Relaxed structures: CrPt3

In CrPt3, one Cr atom in 8 was replaced by Hf or Ir. All runs used one cell of 32 atoms, in which the atoms and the lattice relaxed.

Hf substituting for Cr in CrPt3 (Pm-3m), 1 in 8, spin-polarized, relaxed in PBEsol (our DFT code):
{"group": "Pm-3m", "cell": {"a": 7.76}, "sites": [["Cr", "1b", 0.5, 0.5, 0.5], ["Cr", "3c", 0, 0.5, 0.5], ["Cr", "3d", 0, 0, 0.5], ["Hf", "1a", 0, 0, 0], ["Pt", "12i", 0, 0.2523, 0.2523], ["Pt", "12j", 0.2507, 0.2507, 0.5]]}

Hf substituting for Cr in CrPt3 (Pm-3m), 1 in 8, spin-polarized, relaxed in r2SCAN (VASP):
{"group": "Pm-3m", "cell": {"a": 7.829}, "sites": [["Cr", "1b", 0.5, 0.5, 0.5], ["Cr", "3c", 0, 0.5, 0.5], ["Cr", "3d", 0, 0, 0.5], ["Hf", "1a", 0, 0, 0], ["Pt", "12i", 0, 0.2511, 0.2511], ["Pt", "12j", 0.2503, 0.2503, 0.5]]}

Ir substituting for Cr in CrPt3 (Pm-3m), 1 in 8, spin-polarized, relaxed in PBEsol (our DFT code) (doubtful):
{"group": "Pm-3m", "cell": {"a": 7.734}, "sites": [["Cr", "1b", 0.5, 0.5, 0.5], ["Cr", "3c", 0, 0.5, 0.5], ["Cr", "3d", 0, 0, 0.5], ["Ir", "1a", 0, 0, 0], ["Pt", "12i", 0, 0.2515, 0.2515], ["Pt", "12j", 0.2504, 0.2504, 0.5]]}

Ir substituting for Cr in CrPt3 (Pm-3m), 1 in 8, spin-polarized, relaxed in r2SCAN (VASP) (doubtful):
{"group": "Pm-3m", "cell": {"a": 7.812}, "sites": [["Cr", "1b", 0.5, 0.5, 0.5], ["Cr", "3c", 0, 0.5, 0.5], ["Cr", "3d", 0, 0, 0.5], ["Ir", "1a", 0, 0, 0], ["Pt", "12i", 0, 0.2502, 0.2502], ["Pt", "12j", 0.2502, 0.2502, 0.5]]}
